Computed properties of CaY2TeSe3 (Pm)

This crystal was built from CaY2Te4 (P2/m) by replacing 75% of the Te by Se in an ordered pattern.

How was it computed?
Structure relaxed by PBEsol in the program VASP. Also run on that structure: revPBE (GPAW) and all-electron PW91 (FLEUR). Relaxed separately: the machine-learned potential PET-OMat-S.

Computing times, on virtual CPUs of a shared server
Method | k-points | One run
PBEsol (VASP) | 4×6×4 | not given
revPBE (GPAW) | 4×6×4 | 5.3 min on 2 CPUs
PW91 (FLEUR) | 4×6×4 | not given
PET-OMat-S | n/a | under 1 s on 1 CPU
One run is the wall time to compute the 7-atom cell from scratch, at fixed geometry with those k-points, plus any analysis of its bands, orbitals and charges, which differs between methods.

Spin-orbit coupling is left out of the properties listed below, though the crystal holds Te.

What does the calculation predict?
Property | Method and value
Band gap (eV) | PBEsol gives 0.89, revPBE gives 1.04, PW91 gives 0.98
Formation energy (eV/atom) | PBEsol gives −1.807, PET-OMat-S gives −1.816
Volume per atom (Å³) | PBEsol gives 28.98, PET-OMat-S gives 30.43
Bulk modulus (GPa) | PBEsol gives 42, PET-OMat-S gives 38
Harmonic-mean hole mass (m_e) | PBEsol gives 0.33
Shear modulus (GPa) | PBEsol gives 27, PET-OMat-S gives 25

In PBEsol the gap is direct; the valence edge is mainly Se p and Te p; the conduction edge is mainly Y d.

What is known of its stability?
At 0 K, PBEsol finds no imaginary vibration at the zone centre. Its PBEsol energy of mixing from CaY2Te4 and CaY2Se4 in the P2/m structure is +8 meV/atom.

Where are the atoms?
The crystal is monoclinic (Pm). Its primitive cell in fractional coordinates:
a, b, c = 7.042, 4.155, 7.185 Å; α, β, γ = 90°, 105.25°, 90°
Ca 0.5193 0 0.5081
Y 0.9927 0 0.9852
Y 0.4993 0.5 0.9972
Se 0.7647 0.5 0.7544
Se 0.2716 0 0.7733
Se 0.7286 0 0.2167
Te 0.2237 0.5 0.2651

Ca has 4 Se at 2.86 to 2.97 and 2 Te at 3.13 Å.